Relaxed structures from a DFT study of interstitial Cu in BN (F-43m)

They can include metastable forms and reference structures, such as a clean host or a free molecule. Learned potentials proposed many of the starting structures, and made any amorphous part.

A periodic cell (B64CuN64, charge +2, net moment 1 μB), relaxed in r2SCAN with forces of up to 0.14 eV/Å left:
129
Lattice="-7.2194 0 7.2194 0 7.2194 7.2194 -7.2194 7.2194 0" pbc="T T T"
B -1.786 1.794 0.031
B -3.621 3.628 0.027
B -1.786 0.028 1.787
B -3.611 1.815 1.807
B -5.414 3.622 1.802
B -7.192 5.441 1.782
N -2.707 2.715 2.7
N -4.513 4.52 2.7
N -6.307 6.335 2.697
N -8.114 8.135 2.7
B -3.609 0.028 3.6
B -5.411 1.817 3.605
B -1.803 1.818 3.604
B -7.195 3.636 3.587
B -3.609 3.618 3.603
B -5.413 5.421 3.599
B -8.963 5.499 3.563
B -7.217 7.23 3.596
B -3.618 7.198 3.597
B -5.457 9.002 3.607
N -4.513 2.716 4.502
N -6.319 4.523 4.503
N -2.707 4.52 4.504
N -8.11 6.34 4.503
N -4.521 6.318 4.508
N -9.926 8.133 4.501
N -6.344 8.1 4.519
N -8.12 9.934 4.506
B -5.415 0.015 5.412
B -7.191 1.792 5.431
B -3.61 1.816 5.406
B -5.411 3.616 5.403
B -1.802 3.62 5.405
B -7.211 5.43 5.404
B -3.609 5.416 5.405
B -10.85 5.466 5.405
B -9.029 7.237 5.409
B -5.446 7.187 5.418
B -1.784 7.191 5.431
B -7.238 9.027 5.418
B -5.457 10.838 5.444
B -8.923 3.649 5.499
B -3.741 8.885 5.596
N -6.317 2.716 6.309
N -8.106 4.536 6.33
N -4.516 4.521 6.304
N -9.932 6.329 6.307
N -6.332 6.309 6.317
N -2.705 6.32 6.314
N -11.731 8.132 6.306
N -8.13 8.125 6.313
N -9.925 9.938 6.305
N -6.344 9.923 6.342
N -8.113 11.741 6.306
N -4.566 8.043 6.399
B -5.415 1.811 7.205
B -7.207 3.61 7.231
B -3.608 3.624 7.191
B -12.628 5.431 7.213
B -9.039 5.432 7.227
B -5.422 5.412 7.21
B -1.787 5.436 7.193
B -14.424 7.228 7.216
B -10.833 7.231 7.211
B -7.234 7.221 7.219
B -3.606 7.196 7.245
B -9.027 9.033 7.204
B -7.216 10.845 7.213
B -5.449 9.024 7.258
N -8.113 2.713 8.124
N -9.929 4.523 8.123
N -6.322 4.516 8.115
N -11.727 6.329 8.115
N -8.131 6.32 8.116
N -4.52 6.324 8.115
N -13.528 8.134 8.114
N -9.93 8.133 8.108
N -6.332 8.12 8.13
N -2.706 8.125 8.121
N -11.741 9.943 8.093
N -8.107 9.938 8.097
N -4.521 9.933 8.123
N -6.307 11.745 8.109
N -9.912 11.768 8.079
N -8.109 13.553 8.108
B -3.588 5.491 8.95
B -8.962 10.879 8.933
B -7.211 1.812 9.022
B -9.024 3.616 9.027
B -5.432 3.607 8.991
B -10.832 5.422 9.021
B -7.228 5.418 9.023
B -12.626 7.234 9.014
B -9.038 7.212 9.006
B -5.421 7.229 9.03
B -10.847 9.042 8.968
B -7.207 9.037 9.008
N -9.913 10.007 9.757
N -8.121 4.518 9.922
N -9.928 6.319 9.917
N -6.32 6.322 9.924
N -11.718 8.146 9.93
N -8.099 8.105 9.897
N -4.515 8.132 9.919
N -13.531 9.937 9.924
N -6.32 9.937 9.919
N -11.774 11.797 9.863
N -8.102 11.759 9.9
N -9.912 13.573 9.895
B -10.641 11.227 10.43
B -7.221 3.617 10.827
B -9.023 5.414 10.825
B -5.433 5.447 10.834
B -7.202 7.206 10.83
B -8.892 8.919 10.804
Cu -10.216 9.998 11.604
N -8.111 6.316 11.726
N -9.917 8.046 11.738
N -6.317 8.129 11.724
N -8.086 9.929 11.725
N -13.531 11.737 11.725
N -9.911 11.875 11.672
N -11.739 13.561 11.717
N -11.943 9.761 11.909
B -7.212 5.42 12.63
N -8.117 8.127 13.533
N -11.723 11.734 13.521
N -13.529 13.545 13.527
N -9.93 9.92 13.61

A periodic cell (B64CuN64, charge +1), relaxed in r2SCAN:
129
Lattice="-7.2194 0 7.2194 0 7.2194 7.2194 -7.2194 7.2194 0" pbc="T T T"
B -1.794 1.788 0.005
B -1.775 3.594 1.82
B -5.412 7.205 1.804
B -7.213 9.005 1.807
B -3.53 1.739 1.857
B -7.266 5.47 1.852
B -5.146 3.473 2.096
N -2.653 2.68 2.748
N -6.316 6.308 2.714
N -8.117 8.102 2.708
N -4.461 4.541 2.766
B -5.387 1.754 3.648
B -7.21 3.605 3.625
B -5.411 5.411 3.623
B -7.218 7.189 3.598
B -9.004 8.999 3.623
B -5.404 8.991 3.586
B -7.21 10.806 3.606
B -3.549 3.586 3.655
N -4.49 2.685 4.524
N -6.306 4.495 4.512
N -2.688 4.502 4.514
N -8.123 6.293 4.514
N -4.497 6.294 4.498
N -9.922 8.095 4.518
N -6.317 8.061 4.464
N -8.122 9.903 4.502
B -7.256 8.955 5.344
B -7.21 1.794 5.415
B -5.404 3.591 5.421
B -1.812 3.588 5.399
B -7.22 5.388 5.411
B -3.601 5.398 5.412
B -9.033 7.188 5.416
B -5.412 7.156 5.362
B -10.817 8.998 5.424
N -6.25 9.718 6.079
N -6.308 2.692 6.315
N -8.114 4.492 6.314
N -4.502 4.497 6.313
N -9.929 6.289 6.32
N -6.313 6.286 6.3
N -2.705 6.311 6.306
N -4.455 8.041 6.271
N -11.724 8.104 6.317
N -8.131 8.091 6.307
N -9.92 9.913 6.314
N -8.177 11.759 6.266
B -5.515 8.719 6.963
B -7.211 3.592 7.22
B -9.009 5.401 7.221
B -5.408 5.391 7.216
B -1.844 5.45 7.225
B -10.824 7.201 7.218
B -7.243 7.165 7.2
B -3.586 7.187 7.223
B -0.008 7.226 7.217
B -12.627 9.008 7.219
B -9.032 9.009 7.206
B -10.827 10.814 7.22
B -10.751 3.608 7.264
B -7.506 11.075 7.333
Cu -5.873 10.356 7.681
N -8.111 2.69 8.123
N -9.883 4.522 8.131
N -6.307 4.495 8.118
N -11.732 6.302 8.121
N -8.113 6.296 8.115
N -4.503 6.297 8.116
N -13.532 8.107 8.119
N -9.917 8.108 8.114
N -6.32 8.056 8.083
N -2.69 8.095 8.126
N -11.723 9.911 8.118
N -8.162 9.947 8.132
N -9.933 11.729 8.124
N -6.505 11.956 8.063
N -8.159 13.567 8.128
N -4.271 9.957 8.305
B -10.801 5.417 9.02
B -7.205 5.396 9.022
B -9.009 7.21 9.013
B -5.394 7.185 9.023
B -10.821 9.008 9.017
B -7.205 9.012 9.018
B -12.626 10.811 9.023
B -10.83 12.62 9.033
B -9.029 14.433 9.032
B -9.054 10.831 9.057
N -8.102 4.499 9.927
N -9.906 6.314 9.918
N -6.304 6.301 9.921
N -11.718 8.101 9.912
N -8.098 8.12 9.908
N -4.496 8.085 9.938
N -13.527 9.906 9.922
N -9.922 9.913 9.925
N -11.727 11.714 9.925
N -8.128 11.722 9.943
N -9.927 13.516 9.934
N -6.272 9.895 9.974
B -9.005 5.405 10.821
B -10.813 7.208 10.816
B -7.201 7.209 10.82
B -9.008 9.017 10.821
B -10.816 10.81 10.821
B -12.625 12.613 10.83
B -9.031 12.617 10.846
B -10.822 14.404 10.844
N -8.11 6.312 11.714
N -9.904 8.109 11.716
N -6.306 8.104 11.733
N -11.695 9.896 11.692
N -8.11 9.914 11.728
N -13.53 11.705 11.727
N -9.929 11.709 11.739
N -11.729 13.509 11.739
B -7.209 5.419 12.612
B -9.009 7.213 12.624
B -10.8 9.008 12.612
B -12.609 10.765 12.563
B -9.018 10.813 12.636
B -10.833 12.605 12.645
B -12.628 14.429 12.629
N -8.118 8.116 13.53
N -9.916 9.907 13.541
N -13.541 13.557 13.505
N -11.746 11.693 13.556
B -12.675 12.688 14.422

A periodic cell (B64CuN64, charge +3), relaxed in HSE06:
129
Lattice="-7.2194 0 7.2194 0 7.2194 7.2194 -7.2194 7.2194 0" pbc="T T T"
B -1.799 0.022 1.806
B -5.363 3.635 1.879
B -7.207 5.489 1.879
N -2.697 2.701 2.691
N -4.461 4.521 2.735
N -6.294 6.355 2.744
N -8.11 8.118 2.698
B -5.39 1.79 3.613
B -1.797 1.793 3.578
B -7.193 3.605 3.635
B -3.585 3.599 3.598
B -9.019 5.415 3.633
B -5.388 5.42 3.627
B -7.208 7.214 3.607
N -4.479 2.699 4.515
N -6.291 4.507 4.514
N -2.693 4.511 4.479
N -8.111 6.308 4.509
N -4.478 6.307 4.509
N -9.909 8.115 4.505
N -6.293 8.075 4.465
N -8.102 9.913 4.475
B -1.786 3.623 5.259
B -7.201 8.942 5.333
B -7.196 1.804 5.415
B -3.623 1.751 5.363
B -9.006 3.604 5.42
B -5.401 3.6 5.411
B -7.204 5.403 5.416
B -3.588 5.415 5.405
B -12.611 7.219 5.403
B -9.017 7.186 5.405
B -5.387 7.192 5.4
N -6.185 9.691 6.085
N -6.292 2.703 6.312
N -8.103 4.503 6.313
N -4.49 4.507 6.31
N -9.916 6.3 6.311
N -6.291 6.302 6.31
N -2.693 6.337 6.306
N -11.7 8.123 6.31
N -8.101 8.085 6.303
N -4.461 8.081 6.297
N -8.196 11.774 6.261
N -9.848 9.957 6.35
B -7.195 0.024 7.217
B -9.006 1.808 7.217
B -10.811 3.603 7.215
B -7.202 3.603 7.216
B -3.682 3.605 7.216
B -9.005 5.398 7.215
B -5.402 5.408 7.22
B -12.586 5.483 7.243
B -1.788 5.556 7.193
B -10.803 7.205 7.208
B -7.192 7.183 7.214
B -3.584 7.221 7.215
B -9.003 8.869 7.227
B -5.363 8.94 7.176
B -12.622 9.02 7.212
B -8.851 10.823 7.207
Cu -6.706 10.82 7.228
N -8.102 2.703 8.114
N -9.911 4.504 8.115
N -6.293 4.505 8.115
N -11.683 6.343 8.132
N -8.098 6.302 8.114
N -4.48 6.303 8.117
N -13.511 8.122 8.116
N -9.91 8.09 8.123
N -6.294 8.104 8.107
N -2.699 8.127 8.116
N -11.71 9.921 8.116
N -4.524 9.935 8.099
N -9.849 11.688 8.079
N -8.103 13.561 8.123
N -8.184 9.872 8.166
N -6.185 11.959 8.352
B -9.005 3.602 9.01
B -10.786 5.414 9.027
B -7.196 5.403 9.015
B -12.608 7.235 9.032
B -8.988 7.192 9.028
B -5.391 7.206 9.028
B -14.422 9.024 9.015
B -10.807 9.014 9.026
B -3.603 9.02 9.018
B -12.622 10.827 9.019
B -3.626 5.457 9.069
B -7.156 8.977 9.059
B -9.005 10.81 9.166
N -8.098 4.504 9.913
N -9.89 6.313 9.923
N -6.292 6.307 9.918
N -11.696 8.119 9.917
N -8.087 8.111 9.924
N -4.497 8.116 9.92
N -13.51 9.92 9.913
N -9.91 9.915 9.945
N -6.294 9.928 9.932
N -11.701 11.726 9.914
N -9.91 13.532 9.922
N -8.102 11.734 9.951
B -7.193 3.601 10.796
B -8.989 5.415 10.805
B -10.793 7.214 10.825
B -7.183 7.212 10.825
B -12.606 9.007 10.804
B -8.987 9.011 10.844
B -10.803 10.826 10.832
B -12.612 12.634 10.82
B -10.822 14.433 10.826
N -8.087 6.312 11.723
N -9.889 8.113 11.722
N -6.292 8.118 11.729
N -11.682 9.906 11.693
N -8.098 9.923 11.733
N -13.515 11.716 11.716
N -9.917 11.725 11.737
N -11.717 13.529 11.727
B -7.159 5.444 12.592
B -8.989 7.232 12.622
B -10.787 9.011 12.623
B -12.585 10.787 12.555
B -10.822 12.625 12.632
N -8.098 8.125 13.531
N -9.911 9.921 13.532
N -11.743 11.709 13.545
N -13.516 13.54 13.539

A periodic cell (B64CuN64, charge +2, net moment 1 μB), relaxed in HSE06:
129
Lattice="-7.2194 0 7.2194 0 7.2194 7.2194 -7.2194 7.2194 0" pbc="T T T"
B -1.79 0.016 1.803
B -3.596 1.806 1.794
B -5.357 3.645 1.853
B -7.178 5.468 1.86
N -2.69 2.701 2.694
N -4.457 4.515 2.733
N -6.297 6.349 2.739
N -8.106 8.118 2.699
B -5.392 1.794 3.605
B -1.79 1.797 3.583
B -7.191 3.603 3.625
B -3.586 3.605 3.592
B -9.01 5.411 3.628
B -5.386 5.417 3.618
B -10.818 7.213 3.606
B -7.197 7.213 3.605
N -4.481 2.7 4.512
N -6.291 4.506 4.51
N -2.703 4.513 4.472
N -8.106 6.308 4.509
N -4.481 6.309 4.507
N -9.906 8.116 4.507
N -6.296 8.077 4.466
N -8.1 9.92 4.483
B -1.798 3.636 5.258
B -7.194 1.801 5.413
B -3.622 1.754 5.366
B -9.002 3.604 5.418
B -5.402 3.6 5.408
B -10.815 5.401 5.418
B -7.2 5.405 5.414
B -3.594 5.419 5.4
B -12.612 7.212 5.406
B -9.009 7.191 5.408
B -5.385 7.201 5.401
B -7.173 8.959 5.351
N -6.153 9.707 6.1
N -8.245 11.797 6.242
N -6.292 2.702 6.311
N -8.098 4.504 6.313
N -4.494 4.508 6.309
N -9.909 6.303 6.311
N -6.291 6.306 6.311
N -2.703 6.344 6.304
N -11.701 8.121 6.309
N -8.1 8.093 6.31
N -4.456 8.082 6.302
N -9.86 9.957 6.349
B -9.002 1.806 7.216
B -10.807 3.603 7.215
B -7.199 3.604 7.216
B -3.685 3.605 7.216
B -9.002 5.401 7.215
B -5.402 5.412 7.219
B -1.8 5.559 7.184
B -14.411 7.232 7.215
B -10.805 7.2 7.215
B -7.19 7.193 7.216
B -3.586 7.226 7.213
B -9.015 8.867 7.245
B -12.622 9.015 7.212
B -5.356 8.966 7.17
B -8.858 10.822 7.211
Cu -6.828 10.818 7.218
B -12.577 5.46 7.257
N -8.098 2.703 8.114
N -9.902 4.506 8.116
N -6.292 4.506 8.116
N -11.677 6.342 8.125
N -8.095 6.304 8.116
N -4.482 6.306 8.118
N -13.51 8.12 8.116
N -9.921 8.082 8.123
N -6.293 8.112 8.106
N -2.691 8.123 8.116
N -11.714 9.919 8.117
N -4.502 9.93 8.106
N -9.863 11.689 8.081
N -8.101 13.553 8.117
N -8.239 9.852 8.187
N -6.16 11.935 8.328
B -9.002 3.603 9.013
B -10.788 5.413 9.025
B -7.195 5.406 9.018
B -12.605 7.225 9.029
B -8.99 7.194 9.029
B -5.393 7.214 9.025
B -14.419 9.022 9.016
B -10.812 9.009 9.03
B -7.163 8.99 9.047
B -12.622 10.827 9.024
B -3.624 5.454 9.066
B -9.017 10.794 9.169
N -8.095 4.506 9.914
N -9.889 6.314 9.924
N -6.29 6.309 9.92
N -11.7 8.117 9.919
N -8.088 8.112 9.924
N -4.492 8.117 9.92
N -13.51 9.92 9.916
N -6.293 9.93 9.924
N -11.701 11.727 9.916
N -8.101 11.727 9.943
N -9.906 13.531 9.921
N -9.921 9.913 9.953
B -8.99 5.417 10.805
B -10.795 7.213 10.825
B -7.186 7.212 10.826
B -12.605 9.009 10.812
B -8.99 9.01 10.844
B -14.41 10.823 10.806
B -10.805 10.822 10.837
B -12.613 12.632 10.827
N -8.089 6.312 11.724
N -9.889 8.112 11.722
N -6.29 8.116 11.727
N -11.675 9.911 11.692
N -8.095 9.92 11.732
N -13.513 11.715 11.723
N -9.91 11.725 11.733
N -11.712 13.529 11.728
B -8.991 7.232 12.622
B -10.788 9.012 12.624
B -12.576 10.777 12.578
B -14.384 12.653 12.604
N -8.096 8.122 13.53
N -9.902 9.92 13.53
N -11.722 11.715 13.541
N -13.513 13.532 13.54

A periodic cell (B64CuN64, charge +1), relaxed in HSE06:
129
Lattice="-7.2194 0 7.2194 0 7.2194 7.2194 -7.2194 7.2194 0" pbc="T T T"
N -6.383 6.526 2.472
N -2.709 2.713 2.696
N -4.456 4.484 2.656
N -8.178 8.203 2.661
B -7.116 7.525 3.351
B -3.621 0.016 3.615
B -5.407 1.799 3.608
B -1.828 1.837 3.613
B -3.571 3.574 3.615
B -5.127 5.166 3.726
Cu -6.762 5.886 4.071
N -4.475 2.676 4.519
N -6.129 4.29 4.454
N -2.701 4.515 4.514
N -4.472 6.295 4.523
N -9.943 8.148 4.516
N -6.314 8.188 4.471
N -8.131 9.946 4.506
N -8.361 6.286 4.696
B -5.421 0.02 5.416
B -7.222 1.819 5.413
B -1.803 3.624 5.423
B -10.859 5.431 5.43
B -3.579 5.412 5.447
B -5.429 7.232 5.409
B -10.824 9.029 5.422
B -7.24 9.058 5.412
B -5.367 3.553 5.46
B -9.105 7.284 5.468
B -7.491 5.554 5.707
N -6.318 2.716 6.324
N -4.506 4.521 6.333
N -2.711 6.33 6.315
N -11.737 8.142 6.318
N -4.536 8.123 6.298
N -8.138 8.158 6.329
N -9.927 9.947 6.324
N -6.33 9.943 6.311
N -8.127 11.75 6.315
N -8.174 4.483 6.377
N -9.981 6.345 6.358
N -6.363 6.348 6.364
B -7.23 0.034 7.196
B -5.415 1.835 7.207
B -7.223 3.614 7.233
B -12.643 5.438 7.216
B -5.424 5.419 7.235
B -1.817 5.434 7.211
B -10.849 7.244 7.233
B -3.626 7.226 7.212
B -5.433 9.035 7.21
B -9.032 9.059 7.234
B -10.822 10.846 7.236
B -3.628 10.839 7.211
B -7.228 10.85 7.22
B -9.084 5.439 7.264
B -7.248 7.271 7.258
N -8.137 2.73 8.108
N -9.946 4.523 8.124
N -6.328 4.529 8.122
N -11.731 6.341 8.112
N -8.144 6.339 8.134
N -4.524 6.329 8.118
N -9.931 8.149 8.127
N -6.329 8.139 8.123
N -2.73 8.135 8.106
N -13.535 8.183 8.073
N -4.524 9.932 8.104
N -11.73 9.951 8.123
N -8.124 9.954 8.13
N -9.924 11.754 8.129
N -6.324 11.758 8.117
N -8.158 13.567 8.082
B -7.222 1.868 8.972
B -9.032 3.627 9.022
B -5.414 3.636 9.02
B -10.822 5.436 9.009
B -7.23 5.433 9.03
B -3.616 5.431 9.027
B -9.036 7.245 9.033
B -5.424 7.23 9.025
B -1.834 7.235 9.002
B -12.598 7.29 8.952
B -7.225 9.034 9.019
B -3.624 9.03 9.015
B -10.82 9.056 9.025
B -5.425 10.824 9.002
B -9.02 10.858 9.035
B -7.244 12.7 8.953
N -8.132 4.528 9.923
N -9.933 6.331 9.924
N -6.326 6.332 9.925
N -8.13 8.14 9.927
N -4.516 8.127 9.92
N -11.722 8.152 9.916
N -6.312 9.906 9.896
N -13.54 9.958 9.91
N -9.925 9.954 9.93
N -11.739 11.752 9.924
N -8.107 11.771 9.946
N -9.937 13.556 9.932
B -7.226 3.633 10.826
B -9.026 5.429 10.83
B -5.423 5.432 10.83
B -10.822 7.234 10.816
B -7.227 7.236 10.829
B -9.029 9.043 10.828
B -12.61 9.079 10.809
B -10.845 10.843 10.83
B -7.178 10.775 10.812
B -9.102 12.635 10.874
N -8.13 6.333 11.727
N -9.936 8.136 11.724
N -6.322 8.136 11.728
N -11.74 9.948 11.724
N -8.121 9.942 11.731
N -13.546 11.749 11.727
N -9.971 11.722 11.741
N -11.742 13.553 11.733
B -7.227 5.433 12.632
B -9.032 7.235 12.627
B -10.845 9.033 12.622
B -12.648 10.848 12.632
B -9.053 10.827 12.63
N -8.135 8.143 13.521
N -9.947 9.929 13.528
N -11.752 11.745 13.537
N -13.545 13.557 13.531
B -9.04 9.035 14.426

A periodic cell (B64CuN64, net moment 1 μB), relaxed in HSE06:
129
Lattice="-7.2194 0 7.2194 0 7.2194 7.2194 -7.2194 7.2194 0" pbc="T T T"
B -0.06 0.062 0.019
B -3.545 3.546 0.004
B -5.663 5.668 0.64
B -1.82 0.009 1.813
B -3.608 1.803 1.81
B -5.405 3.582 1.838
B -1.801 3.61 1.809
B -7.254 5.436 1.843
B -3.58 5.407 1.838
B -5.435 7.255 1.842
N -2.708 2.709 2.713
N -4.507 4.509 2.725
N -8.128 8.13 2.716
N -6.331 6.332 2.756
B -1.808 1.809 3.616
B -7.221 3.615 3.605
B -3.608 3.61 3.621
B -5.419 5.42 3.629
B -7.23 7.231 3.634
N -4.516 2.711 4.512
N -6.322 4.513 4.513
N -2.71 4.517 4.512
N -8.129 6.321 4.517
N -4.512 6.323 4.513
N -9.933 8.123 4.516
N -6.32 8.13 4.517
N -8.122 9.934 4.516
B -3.616 1.809 5.415
B -5.419 3.613 5.415
B -1.808 3.617 5.415
B -7.224 5.417 5.416
B -3.612 5.421 5.415
B -9.029 7.22 5.417
B -5.416 7.225 5.416
B -7.219 9.03 5.417
N -6.325 2.715 6.311
N -8.123 4.51 6.312
N -4.516 4.517 6.313
N -9.927 6.3 6.313
N -6.319 6.32 6.314
N -2.713 6.327 6.312
N -11.756 8.127 6.313
N -8.124 8.125 6.314
N -4.508 8.124 6.312
N -9.931 9.932 6.313
N -6.298 9.927 6.313
N -8.126 11.758 6.313
B -5.43 1.818 7.225
B -7.224 3.612 7.221
B -3.614 3.615 7.216
B -9.023 5.406 7.223
B -5.417 5.419 7.217
B -1.817 5.431 7.225
B -10.841 7.21 7.221
B -7.221 7.222 7.215
B -3.611 7.226 7.221
B -9.027 9.029 7.212
B -5.405 9.024 7.223
B -7.208 10.842 7.221
N -8.124 2.713 8.125
N -9.917 4.504 8.128
N -6.32 4.516 8.116
N -8.125 6.318 8.113
N -4.514 6.321 8.116
N -9.933 8.122 8.105
N -6.317 8.126 8.113
N -2.712 8.126 8.125
N -13.55 8.156 8.132
N -11.736 9.932 8.114
N -8.121 9.935 8.104
N -4.503 9.918 8.127
N -9.93 11.737 8.114
N -8.154 13.551 8.132
N -11.668 6.364 8.25
N -6.361 11.671 8.251
B -7.227 1.822 9.032
B -5.419 3.611 9.018
B -7.225 5.417 9.016
B -3.61 5.42 9.018
B -9.031 7.22 9.011
B -5.415 7.226 9.016
B -10.835 9.025 9.013
B -7.218 9.032 9.011
B -9.024 10.837 9.013
N -8.125 4.516 9.921
N -9.922 6.317 9.926
N -6.325 6.326 9.907
N -11.736 8.138 9.933
N -8.131 8.133 9.898
N -4.514 8.126 9.922
N -13.54 9.933 9.925
N -9.922 9.924 9.899
N -6.316 9.924 9.927
N -11.729 11.73 9.909
N -8.137 11.738 9.933
N -9.932 13.542 9.925
B -7.224 3.612 10.822
B -9.044 5.422 10.809
B -5.417 5.419 10.79
B -10.833 7.223 10.824
B -7.238 7.239 10.793
B -3.611 7.225 10.823
B -12.633 9.014 10.813
B -9.027 9.028 10.811
B -5.421 9.045 10.81
B -10.815 10.817 10.797
B -9.014 12.635 10.814
N -8.182 6.339 11.669
N -9.929 8.123 11.713
N -6.337 8.183 11.67
N -11.714 9.873 11.671
N -8.121 9.931 11.713
N -13.538 11.738 11.694
N -9.873 11.716 11.672
N -11.737 13.538 11.696
B -7.339 5.489 12.579
B -9.047 7.242 12.623
B -5.485 7.337 12.58
B -10.81 9.006 12.622
B -7.24 9.048 12.623
B -12.553 10.713 12.594
B -9.005 10.812 12.622
B -10.716 12.557 12.595
N -11.455 11.456 13.374
Cu -12.646 12.624 13.395
N -13.811 13.814 13.358
N -8.167 8.168 13.533
N -9.878 9.88 13.533
B -9.024 9.025 14.435

A periodic cell (B64CuN64, charge -1), relaxed in HSE06:
129
Lattice="-7.2194 0 7.2194 0 7.2194 7.2194 -7.2194 7.2194 0" pbc="T T T"
B -1.805 1.813 0.008
B -3.615 3.614 0.008
B -5.42 5.416 0.007
B -7.22 7.219 0.016
B -3.611 1.812 1.818
B -1.806 3.613 1.813
B -7.208 5.423 1.829
B -3.617 5.416 1.811
B -9.01 7.235 1.832
B -5.422 7.211 1.826
B -7.222 9.023 1.823
N -2.705 2.713 2.714
N -4.518 4.508 2.713
N -6.309 6.311 2.733
N -8.115 8.128 2.723
B -3.63 3.597 3.61
B -0.004 3.61 3.615
B -9.009 5.424 3.633
B -5.407 5.403 3.632
B -1.819 5.416 3.614
B -10.822 7.22 3.619
B -7.212 7.221 3.628
B -9.018 9.022 3.618
B -5.423 9.029 3.62
N -4.532 2.595 4.402
N -6.348 4.483 4.491
N -2.731 4.521 4.53
N -8.105 6.313 4.53
N -4.506 6.361 4.5
N -9.919 8.086 4.492
N -6.317 8.132 4.523
N -8.102 9.935 4.492
B -5.638 3.318 5.212
B -10.833 5.416 5.418
B -7.209 5.403 5.432
B -0.009 5.414 5.421
B -3.535 5.587 5.416
B -9.015 7.211 5.419
B -5.417 7.242 5.422
B -10.808 8.975 5.374
B -7.221 9.03 5.418
B -9.014 10.809 5.401
B -5.421 10.835 5.419
N -9.806 9.785 6.146
B -4.678 3.852 6.166
N -6.442 2.587 6.305
N -8.126 4.508 6.32
N -9.929 6.314 6.318
N -6.338 6.36 6.331
N -2.634 6.411 6.333
N -11.745 8.11 6.313
N -8.107 8.108 6.319
N -4.51 8.139 6.327
N -6.32 9.934 6.321
N -8.124 11.74 6.327
N -4.381 5.055 6.451
B -7.231 3.594 7.208
B -9.028 5.416 7.223
B -10.84 7.221 7.219
B -7.233 7.236 7.218
B -3.589 7.265 7.25
B -9.027 9.018 7.184
B -5.423 9.033 7.228
B -7.23 10.838 7.224
B -5.423 5.581 7.3
B -12.687 8.974 7.251
B -8.981 12.686 7.274
Cu -10.692 10.801 7.361
N -8.124 2.711 8.133
N -9.931 4.514 8.126
N -6.307 4.519 8.103
N -11.74 6.315 8.129
N -8.13 6.32 8.121
N -13.566 8.085 8.139
N -9.946 8.122 8.111
N -6.329 8.135 8.126
N -2.694 8.149 8.143
N -8.131 9.941 8.114
N -4.515 9.931 8.128
N -6.319 11.737 8.13
N -8.079 13.578 8.146
N -4.506 6.408 8.199
N -11.911 9.787 8.249
N -9.738 11.939 8.321
B -7.225 5.415 9.02
B -9.041 7.226 9.017
B -5.417 7.247 9.05
B -10.874 9.018 9.032
B -7.242 9.033 9.013
B -12.657 10.809 9.043
B -5.425 10.829 9.028
B -9 10.882 9.059
B -10.787 12.685 9.077
N -8.129 4.518 9.927
N -9.936 6.32 9.925
N -6.328 6.316 9.924
N -11.738 8.109 9.949
N -8.14 8.122 9.916
N -4.518 8.114 9.918
N -9.943 9.942 9.926
N -6.333 9.917 9.909
N -11.729 11.738 9.932
N -13.564 9.935 9.956
N -8.091 11.736 9.967
N -9.913 13.576 9.979
B -5.418 5.413 10.828
B -10.84 7.235 10.824
B -7.238 7.207 10.822
B -9.047 9.032 10.816
B -5.431 8.973 10.778
B -10.835 10.837 10.83
B -7.236 10.828 10.823
N -8.133 6.316 11.729
N -9.934 8.135 11.727
N -6.342 8.091 11.715
N -11.737 9.933 11.737
N -8.149 9.918 11.721
N -13.541 11.736 11.734
N -9.927 11.737 11.738
N -11.736 13.533 11.732
B -9.008 7.25 12.641
B -5.426 7.21 12.632
B -10.831 9.034 12.637
B -7.285 8.97 12.626
B -9.031 10.828 12.633
N -8.14 8.112 13.541
N -9.931 9.934 13.542
N -11.735 11.733 13.541
N -13.542 13.533 13.54
